Relaxed structures: Fe5Co3Pt2

In Fe5Co3Pt2, every Pt atom was replaced by Mn, Ni or Pd. Each began in the structure of Fe5Co3Pt2, and the atoms and the lattice relaxed within its symmetry.

Fe5Co3Mn2 (P4/mmm), held on the lattice of Fe5Co3Pt2, spin-polarized, relaxed in PBEsol (VASP):
{"group": "P4/mmm", "cell": {"a": 2.73, "c": 16.038}, "sites": [["Co", "1d", 0.5, 0.5, 0.5], ["Co", "2h", 0.5, 0.5, 0.3056], ["Fe", "1a", 0, 0, 0], ["Fe", "2g", 0, 0, 0.2083], ["Fe", "2g", 0, 0, 0.4028], ["Mn", "2h", 0.5, 0.5, 0.0984]]}
